Relaxed structures: Bi2Sb2S3Te3

Sheets with different numbers of (100) layers were taken from layered Bi2Sb2S3Te3, stacked as in the bulk. Indices refer to the conventional cell of the ordered crystal (C2/m). Each sheet stands free in vacuum, and its atoms and in-plane lattice relaxed.

Bi2Sb2S3Te3 (C2/m), relaxed in optB88-vdW (CP2K):
{"group": "C2/m", "cell": {"a": 20.244, "b": 4.232, "c": 7.345, "beta": 95.3}, "sites": [["Bi", "4i", 0.0935, 0.5, 0.1678], ["S", "2a", 0, 0, 0], ["S", "4i", 0.1705, 0.5, 0.8697], ["Sb", "4i", 0.1016, 0, 0.702], ["Te", "2d", 0, 0.5, 0.5], ["Te", "4i", 0.1831, 0, 0.3768]]}

A sheet of Bi2Sb2S3Te3 (C2/m), 1 layer, relaxed in PBE+D3(BJ) (VASP):
10
Lattice="7.135 0 0 0 4.1081 0 0 0 20.2655" pbc="T T F"
Te 4.729 0 6.469
S 1.265 2.054 6.761
Sb 2.298 0 8.151
Bi 6.091 2.054 8.256
S 0 0 10.133
Te 3.568 2.054 10.133
Bi 1.044 2.054 12.01
Sb 4.837 0 12.115
S 5.87 2.054 13.505
Te 2.406 0 13.796

A sheet of Bi2Sb2S3Te3 (C2/m), 1 layer, relaxed in optB88-vdW (CP2K):
10
Lattice="7.2967 0 0 0 4.2085 0 0 0 20.2655" pbc="T T F"
Te 4.856 0 6.405
S 1.281 2.104 6.705
Sb 2.356 0 8.1
Bi 6.228 2.104 8.213
S 0 0 10.133
Te 3.648 2.104 10.133
Bi 1.069 2.104 12.053
Sb 4.941 0 12.166
S 6.016 2.104 13.56
Te 2.441 0 13.86

A sheet of Bi2Sb2S3Te3 (C2/m), 2 layers, relaxed in PBE+D3(BJ) (VASP):
20
Lattice="7.1444 0 0 0 4.1152 0 0 0 30.0522" pbc="T T F"
Te 4.737 0 6.453
S 1.295 2.058 6.78
Sb 2.312 0 8.172
Bi 6.099 2.058 8.224
S 0.021 0 10.085
Te 3.608 2.058 10.154
Bi 1.029 2.058 11.947
Sb 4.844 0 12.149
S 5.914 2.058 13.528
Te 2.37 0 13.757
Te 3.845 2.058 16.295
S 0.3 0 16.524
Sb 1.371 2.058 17.903
Bi 5.186 0 18.105
Te 2.607 0 19.899
S 6.194 2.058 19.968
Bi 0.116 0 21.828
Sb 3.903 2.058 21.881
S 4.92 0 23.272
Te 1.478 2.058 23.599

A sheet of Bi2Sb2S3Te3 (C2/m), 2 layers, relaxed in optB88-vdW (CP2K):
20
Lattice="7.317 0 0 0 4.2198 0 0 0 30.0522" pbc="T T F"
Te 4.856 0 6.236
S 1.298 2.11 6.584
Sb 2.345 0 7.994
Bi 6.224 2.11 8.011
S 0.033 0 9.923
Te 3.686 2.11 10.011
Bi 1.038 2.11 11.827
Sb 4.932 0 12.076
S 6.056 2.11 13.452
Te 2.395 0 13.667
Te 3.97 2.11 16.385
S 0.309 0 16.6
Sb 1.433 2.11 17.976
Bi 5.328 0 18.225
Te 2.679 0 20.041
S 6.332 2.11 20.129
Bi 0.142 0 22.041
Sb 4.02 2.11 22.058
S 5.067 0 23.468
Te 1.509 2.11 23.816
